Relaxed structures: Y2CdS4

Hydrostatic pressure was applied to Y2CdS4. The atoms and the lattice relaxed at each pressure.

Y2CdS4 (Fd-3m), relaxed in r2SCAN+D3(BJ)-ATM (our DFT code):
{"group": "Fd-3m", "origin": 2, "cell": {"a": 11.207}, "sites": [["Cd", "8b", 0.125, 0.125, 0.625], ["S", "32e", 0.0067, 0.0067, 0.2433], ["Y", "16c", 0, 0, 0]]}

Y2CdS4 (Fd-3m), at 0.5 GPa, relaxed in r2SCAN (our DFT code):
{"group": "Fd-3m", "origin": 2, "cell": {"a": 11.222}, "sites": [["Cd", "8a", 0.125, 0.125, 0.125], ["S", "32e", 0.0067, 0.0067, 0.7433], ["Y", "16d", 0, 0, 0.5]]}

Y2CdS4 (Fd-3m), at 0.5 GPa, relaxed in PBEsol (our DFT code):
{"group": "Fd-3m", "origin": 2, "cell": {"a": 11.106}, "sites": [["Cd", "8a", 0.125, 0.125, 0.125], ["S", "32e", 0.0066, 0.0066, 0.7434], ["Y", "16d", 0, 0, 0.5]]}

Y2CdS4 (Fd-3m), at 0.5 GPa, relaxed in r2SCAN+D3(BJ)-ATM (our DFT code):
{"group": "Fd-3m", "origin": 2, "cell": {"a": 11.181}, "sites": [["Cd", "8b", 0.125, 0.125, 0.625], ["S", "32e", 0.0066, 0.0066, 0.2434], ["Y", "16c", 0, 0, 0]]}

Y2CdS4 (Fd-3m), at 0.5 GPa, relaxed in LDA (CP2K):
{"group": "Fd-3m", "origin": 2, "cell": {"a": 11.01}, "sites": [["Cd", "8a", 0.125, 0.125, 0.125], ["S", "32e", 0.0071, 0.0071, 0.7429], ["Y", "16d", 0, 0, 0.5]]}

Y2CdS4 (Fd-3m), at 1 GPa, relaxed in r2SCAN (our DFT code):
{"group": "Fd-3m", "origin": 2, "cell": {"a": 11.196}, "sites": [["Cd", "8a", 0.125, 0.125, 0.125], ["S", "32e", 0.0066, 0.0066, 0.7434], ["Y", "16d", 0, 0, 0.5]]}

Y2CdS4 (Fd-3m), at 1 GPa, relaxed in PBEsol (our DFT code):
{"group": "Fd-3m", "origin": 2, "cell": {"a": 11.08}, "sites": [["Cd", "8a", 0.125, 0.125, 0.125], ["S", "32e", 0.0065, 0.0065, 0.7435], ["Y", "16d", 0, 0, 0.5]]}

Y2CdS4 (Fd-3m), at 1 GPa, relaxed in r2SCAN+D3(BJ)-ATM (our DFT code):
{"group": "Fd-3m", "origin": 2, "cell": {"a": 11.155}, "sites": [["Cd", "8a", 0.125, 0.125, 0.125], ["S", "32e", 0.0065, 0.0065, 0.7435], ["Y", "16d", 0, 0, 0.5]]}

Y2CdS4 (Fd-3m), at 1 GPa, relaxed in LDA (CP2K):
{"group": "Fd-3m", "origin": 2, "cell": {"a": 10.987}, "sites": [["Cd", "8a", 0.125, 0.125, 0.125], ["S", "32e", 0.007, 0.007, 0.743], ["Y", "16d", 0, 0, 0.5]]}

Y2CdS4 (Fd-3m), at 1.5 GPa, relaxed in r2SCAN (our DFT code):
{"group": "Fd-3m", "origin": 2, "cell": {"a": 11.171}, "sites": [["Cd", "8a", 0.125, 0.125, 0.125], ["S", "32e", 0.0065, 0.0065, 0.7435], ["Y", "16d", 0, 0, 0.5]]}

Y2CdS4 (Fd-3m), at 1.5 GPa, relaxed in PBEsol (our DFT code):
{"group": "Fd-3m", "origin": 2, "cell": {"a": 11.055}, "sites": [["Cd", "8a", 0.125, 0.125, 0.125], ["S", "32e", 0.0064, 0.0064, 0.7436], ["Y", "16d", 0, 0, 0.5]]}

Y2CdS4 (Fd-3m), at 1.5 GPa, relaxed in r2SCAN+D3(BJ)-ATM (our DFT code):
{"group": "Fd-3m", "origin": 2, "cell": {"a": 11.131}, "sites": [["Cd", "8a", 0.125, 0.125, 0.125], ["S", "32e", 0.0064, 0.0064, 0.7436], ["Y", "16d", 0, 0, 0.5]]}

Y2CdS4 (Fd-3m), at 1.5 GPa, relaxed in LDA (CP2K):
{"group": "Fd-3m", "origin": 2, "cell": {"a": 10.964}, "sites": [["Cd", "8b", 0.125, 0.125, 0.625], ["S", "32e", 0.0069, 0.0069, 0.2431], ["Y", "16c", 0, 0, 0]]}
